Relaxed structures: In3AlN4

In In3AlN4, one N atom in 16 (site 4 of 4) was replaced by C, O or P. All runs used one cell of 32 atoms, in which the atoms and the lattice relaxed.

In3AlN4 (Pc), relaxed in r2SCAN:
{"group": "Pc", "cell": {"a": 5.549, "b": 6.885, "c": 5.912, "beta": 90.09}, "sites": [["Al", "2a", 0.998, 0.1187, 0.8316], ["In", "2a", 0.0011, 0.3651, 0.3336], ["In", "2a", 0.4981, 0.1163, 0.1591], ["In", "2a", 0.499, 0.3685, 0.6747], ["N", "2a", 0.104, 0.0982, 0.1454], ["N", "2a", 0.1084, 0.3533, 0.691], ["N", "2a", 0.6127, 0.3708, 0.3318], ["N", "2a", 0.6587, 0.1224, 0.8329]]}

In3AlN4 (Pc), relaxed in PBEsol:
{"group": "Pc", "cell": {"a": 5.545, "b": 6.868, "c": 5.905, "beta": 90.09}, "sites": [["Al", "2a", 0.9983, 0.1189, 0.8318], ["In", "2a", 0.001, 0.3653, 0.3336], ["In", "2a", 0.4976, 0.1165, 0.1593], ["In", "2a", 0.4986, 0.3687, 0.6743], ["N", "2a", 0.1045, 0.0989, 0.1459], ["N", "2a", 0.1088, 0.354, 0.6901], ["N", "2a", 0.6132, 0.3708, 0.3318], ["N", "2a", 0.6579, 0.1225, 0.8331]]}

In3AlN4 (Pc), relaxed in r2SCAN+D4:
{"group": "Pc", "cell": {"a": 5.534, "b": 6.868, "c": 5.896, "beta": 90.09}, "sites": [["Al", "2a", 0.998, 0.1188, 0.8316], ["In", "2a", 0.0013, 0.365, 0.3335], ["In", "2a", 0.4979, 0.1163, 0.1591], ["In", "2a", 0.499, 0.3685, 0.6748], ["N", "2a", 0.104, 0.0982, 0.1454], ["N", "2a", 0.1083, 0.3534, 0.6911], ["N", "2a", 0.6127, 0.3707, 0.3317], ["N", "2a", 0.6587, 0.1224, 0.8329]]}

C substituting for N (site 4 of 4) in In3AlN4 (Pc), 1 in 16, spin-polarized, relaxed in r2SCAN:
32
Lattice="-5.573 -0.0055 -5.8749 5.582 -0.0046 -5.8834 5.5769 -6.9295 -0.0102" pbc="T T T"
In 2.802 -2.577 -10.731
N 3.441 -4.372 -9.811
Al -0.004 -0.829 -9.817
N 0.587 -0.685 -7.965
In -2.802 -0.813 -7.878
In 2.776 -0.81 -7.883
In 2.81 -4.384 -7.776
N 0.645 -4.49 -7.694
N 6.152 -4.484 -7.686
N 3.678 -6.104 -6.858
Al 5.568 -6.124 -6.868
N 9.257 -6.069 -6.903
N -2.148 -2.584 -6.889
N 3.418 -2.565 -6.86
In 0.016 -2.547 -6.88
In 5.576 -2.522 -6.851
N 0.562 -6.263 -5.04
N 6.192 -6.268 -5.038
In 8.366 -6.114 -4.953
In 2.758 -6.168 -4.923
In 2.762 -2.521 -4.822
N 0.587 -2.443 -4.77
N 6.218 -2.435 -4.762
C 3.435 -4.369 -3.973
In 0.022 -4.402 -3.939
In 5.602 -4.402 -3.938
N -1.895 -0.888 -3.92
Al -0.01 -0.827 -3.939
N 3.682 -0.821 -3.928
N 0.582 -0.683 -2.087
In 2.725 -4.37 -1.897
Al 5.572 -6.101 -1.015

C substituting for N (site 4 of 4) in In3AlN4 (Pc), 1 in 16, spin-polarized, relaxed in PBEsol:
32
Lattice="-5.5701 -0.0012 -5.9004 5.5706 -0.0005 -5.9009 5.5699 -6.8766 -0.0012" pbc="T T T"
In 2.786 -2.544 -10.762
N 3.439 -4.33 -9.836
Al -0.008 -0.824 -9.846
N 0.583 -0.682 -7.993
In -2.809 -0.818 -7.916
In 2.764 -0.785 -7.918
In 2.797 -4.344 -7.81
N 0.643 -4.447 -7.718
N 6.153 -4.439 -7.71
N 3.666 -6.06 -6.894
Al 5.562 -6.068 -6.885
N 9.237 -6.029 -6.886
N -2.151 -2.552 -6.886
In 0.005 -2.524 -6.896
N 3.416 -2.531 -6.903
In 5.57 -2.506 -6.867
N 0.561 -6.21 -5.048
N 6.179 -6.205 -5.044
In 2.746 -6.082 -4.967
In 8.345 -6.068 -4.956
In 2.749 -2.529 -4.879
N 0.582 -2.423 -4.793
N 6.207 -2.426 -4.779
C 3.416 -4.328 -3.952
In 0.028 -4.364 -3.933
In 5.569 -4.364 -3.928
N -1.903 -0.845 -3.939
Al -0.009 -0.81 -3.948
N 3.665 -0.842 -3.94
N 0.581 -0.683 -2.092
In 2.75 -4.337 -1.918
Al 5.564 -6.056 -0.999

C substituting for N (site 4 of 4) in In3AlN4 (Pc), 1 in 16, spin-polarized, relaxed in r2SCAN+D4:
32
Lattice="-5.5577 -0.0064 -5.8597 5.5669 -0.005 -5.8684 5.5615 -6.9098 -0.011" pbc="T T T"
In 2.795 -2.571 -10.703
N 3.432 -4.361 -9.786
Al -0.003 -0.829 -9.791
In -2.796 -0.812 -7.858
In 2.768 -0.806 -7.864
N 0.586 -0.684 -7.945
In 2.803 -4.372 -7.756
N 0.644 -4.477 -7.675
N 6.134 -4.47 -7.666
Al 5.553 -6.107 -6.851
N 9.232 -6.053 -6.885
N -2.142 -2.576 -6.871
In 0.016 -2.54 -6.864
N 3.668 -6.089 -6.842
N 3.408 -2.558 -6.843
In 5.561 -2.515 -6.834
N 6.175 -6.251 -5.025
N 0.56 -6.247 -5.028
In 2.75 -6.15 -4.913
In 8.343 -6.097 -4.942
In 2.754 -2.515 -4.811
N 0.584 -2.438 -4.758
N 6.201 -2.43 -4.75
C 3.425 -4.358 -3.961
In 0.023 -4.392 -3.928
In 5.587 -4.391 -3.928
N -1.889 -0.885 -3.91
Al -0.009 -0.825 -3.928
N 3.672 -0.821 -3.918
N 0.58 -0.681 -2.081
In 2.718 -4.357 -1.894
Al 5.557 -6.083 -1.013

O substituting for N (site 4 of 4) in In3AlN4 (Pc), 1 in 16, relaxed in r2SCAN:
32
Lattice="-5.5708 -0.0011 -5.9114 5.5788 0.0009 -5.9189 5.5736 -6.8931 -0.0038" pbc="T T T"
In 2.79 -2.534 -10.804
N 3.409 -4.336 -9.872
Al -0.003 -0.821 -9.862
N 0.583 -0.674 -8.013
In -2.799 -0.792 -7.928
In 2.772 -0.814 -7.929
N 6.19 -4.463 -7.755
In 2.776 -4.353 -7.839
N 0.595 -4.459 -7.749
Al 5.569 -6.078 -6.917
N 9.253 -6.051 -6.924
N 3.681 -6.037 -6.892
N -2.152 -2.555 -6.925
N 3.428 -2.569 -6.899
In 0.007 -2.516 -6.901
In 5.588 -2.514 -6.91
N 0.58 -6.216 -5.057
N 6.155 -6.218 -5.061
In 2.756 -6.129 -4.993
In 8.36 -6.096 -4.981
In 2.762 -2.504 -4.898
N 0.609 -2.438 -4.776
N 6.178 -2.434 -4.789
In 5.659 -4.377 -3.953
O 3.441 -4.338 -3.954
In -0.012 -4.377 -3.942
N 3.682 -0.853 -3.943
N -1.895 -0.831 -3.939
Al -0.007 -0.813 -3.946
N 0.582 -0.669 -2.1
In 2.763 -4.356 -1.882
Al 5.561 -6.076 -1.009

O substituting for N (site 4 of 4) in In3AlN4 (Pc), 1 in 16, relaxed in PBEsol:
32
Lattice="-5.5656 -0.0008 -5.9046 5.5739 0.0008 -5.9125 5.5688 -6.8758 -0.004" pbc="T T T"
In 2.786 -2.529 -10.794
N 3.41 -4.325 -9.86
Al 0 -0.82 -9.849
N 0.585 -0.677 -8.001
In -2.799 -0.791 -7.918
In 2.767 -0.813 -7.919
N 6.186 -4.446 -7.751
In 2.772 -4.341 -7.833
N 0.597 -4.443 -7.744
Al 5.566 -6.061 -6.908
N 3.674 -6.021 -6.884
N 9.241 -6.036 -6.915
N 3.428 -2.563 -6.893
N -2.147 -2.548 -6.916
In 0.007 -2.51 -6.894
In 5.582 -2.508 -6.903
N 6.152 -6.198 -5.053
N 0.582 -6.196 -5.048
In 2.751 -6.115 -4.988
In 8.35 -6.079 -4.974
In 2.757 -2.497 -4.897
N 0.61 -2.437 -4.776
N 6.175 -2.432 -4.79
In -0.011 -4.365 -3.938
In 5.654 -4.365 -3.949
O 3.439 -4.326 -3.95
N 3.674 -0.852 -3.938
N -1.897 -0.831 -3.933
Al -0.004 -0.813 -3.94
N 0.585 -0.673 -2.094
In 2.758 -4.344 -1.88
Al 5.558 -6.06 -1.005

O substituting for N (site 4 of 4) in In3AlN4 (Pc), 1 in 16, relaxed in r2SCAN+D4:
32
Lattice="-5.5555 -0.0011 -5.8946 5.5639 0.0009 -5.9024 5.5585 -6.8753 -0.004" pbc="T T T"
In 2.783 -2.527 -10.773
N 3.399 -4.326 -9.845
Al -0.002 -0.819 -9.834
N 0.581 -0.672 -7.991
In -2.792 -0.789 -7.906
In 2.764 -0.812 -7.906
In 2.768 -4.342 -7.817
N 6.173 -4.451 -7.733
N 0.593 -4.447 -7.727
Al 5.554 -6.062 -6.898
N 3.672 -6.021 -6.872
N 9.228 -6.036 -6.905
N 3.419 -2.562 -6.88
N -2.146 -2.548 -6.906
In 0.008 -2.508 -6.882
In 5.574 -2.506 -6.891
N 0.578 -6.2 -5.043
N 6.139 -6.203 -5.047
In 2.747 -6.113 -4.979
In 8.337 -6.081 -4.968
In 2.754 -2.498 -4.884
N 0.607 -2.432 -4.762
N 6.161 -2.428 -4.776
In -0.012 -4.366 -3.931
In 5.645 -4.366 -3.943
O 3.433 -4.327 -3.943
N 3.672 -0.851 -3.932
N -1.89 -0.829 -3.928
Al -0.006 -0.812 -3.935
N 0.581 -0.667 -2.094
In 2.756 -4.345 -1.878
Al 5.546 -6.06 -1.006

P substituting for N (site 4 of 4) in In3AlN4 (Pc), 1 in 16, relaxed in r2SCAN:
32
Lattice="-5.5978 0.0031 -5.9706 5.6049 -0.0017 -5.9773 5.6044 -6.9773 -0.0025" pbc="T T T"
In 2.876 -2.584 -10.851
Al -0.012 -0.847 -9.966
N 3.475 -4.394 -9.923
N 0.582 -0.686 -8.102
In 2.783 -0.745 -8.055
In -2.825 -0.869 -8.049
In 2.878 -4.41 -7.856
N 0.692 -4.522 -7.784
N 6.123 -4.505 -7.761
N 3.433 -2.515 -7.059
N 3.693 -6.203 -7.028
Al 5.58 -6.179 -6.968
In -0.011 -2.567 -7.01
N 9.295 -6.126 -6.947
N -2.17 -2.566 -6.924
In 5.587 -2.514 -6.93
In 2.69 -6.376 -5.163
N 0.517 -6.326 -5.123
N 6.26 -6.318 -5.118
In 2.675 -2.357 -5.084
In 8.466 -6.154 -4.988
N 0.526 -2.434 -4.869
N 6.293 -2.441 -4.834
In 0.064 -4.424 -3.968
P 3.401 -4.38 -4.021
In 5.851 -4.436 -3.977
N -1.902 -0.854 -3.985
Al -0.022 -0.809 -4.001
N 3.699 -0.85 -3.989
N 0.574 -0.685 -2.128
In 2.684 -4.397 -1.719
Al 5.582 -6.145 -1.024

P substituting for N (site 4 of 4) in In3AlN4 (Pc), 1 in 16, relaxed in PBEsol:
32
Lattice="-5.5927 0.0023 -5.9625 5.5997 -0.0016 -5.9691 5.5986 -6.9571 -0.0028" pbc="T T T"
In 2.872 -2.579 -10.839
Al -0.011 -0.847 -9.95
N 3.478 -4.38 -9.908
N 0.583 -0.69 -8.087
In -2.826 -0.869 -8.037
In 2.776 -0.744 -8.043
N 0.693 -4.504 -7.78
N 6.118 -4.487 -7.756
In 2.873 -4.396 -7.849
N 3.684 -6.184 -7.019
Al 5.577 -6.16 -6.956
In -0.012 -2.562 -7.002
N 3.432 -2.508 -7.049
N 9.281 -6.108 -6.937
N -2.166 -2.559 -6.915
In 5.58 -2.508 -6.92
In 2.683 -6.357 -5.157
N 0.516 -6.304 -5.114
N 6.258 -6.295 -5.108
In 2.67 -2.351 -5.079
In 8.456 -6.133 -4.98
N 0.526 -2.432 -4.868
N 6.289 -2.439 -4.833
In 0.067 -4.411 -3.963
P 3.401 -4.368 -4.014
In 5.844 -4.422 -3.972
N -1.904 -0.852 -3.978
Al -0.02 -0.806 -3.994
N 3.691 -0.849 -3.981
N 0.575 -0.688 -2.122
In 2.678 -4.383 -1.718
Al 5.578 -6.127 -1.024

P substituting for N (site 4 of 4) in In3AlN4 (Pc), 1 in 16, relaxed in r2SCAN+D4:
32
Lattice="-5.5822 0.0031 -5.9532 5.5896 -0.0017 -5.9601 5.5889 -6.959 -0.0027" pbc="T T T"
In 2.87 -2.578 -10.819
N 3.465 -4.384 -9.894
Al -0.011 -0.845 -9.937
N 0.58 -0.685 -8.078
In -2.818 -0.867 -8.026
In 2.775 -0.742 -8.032
N 0.691 -4.509 -7.761
In 2.872 -4.398 -7.832
N 6.105 -4.492 -7.738
N 3.683 -6.187 -7.009
In -0.011 -2.56 -6.991
N 3.423 -2.507 -7.04
Al 5.566 -6.163 -6.947
N 9.269 -6.109 -6.928
N -2.164 -2.558 -6.904
In 5.572 -2.506 -6.91
In 2.681 -6.36 -5.15
N 0.514 -6.309 -5.108
N 6.245 -6.302 -5.103
In 2.666 -2.351 -5.07
In 8.443 -6.138 -4.974
N 0.522 -2.429 -4.855
N 6.277 -2.435 -4.82
In 0.065 -4.414 -3.956
P 3.393 -4.369 -4.01
In 5.837 -4.425 -3.966
N -1.896 -0.851 -3.973
Al -0.022 -0.806 -3.989
N 3.69 -0.849 -3.977
N 0.572 -0.682 -2.122
In 2.675 -4.385 -1.713
Al 5.567 -6.128 -1.022
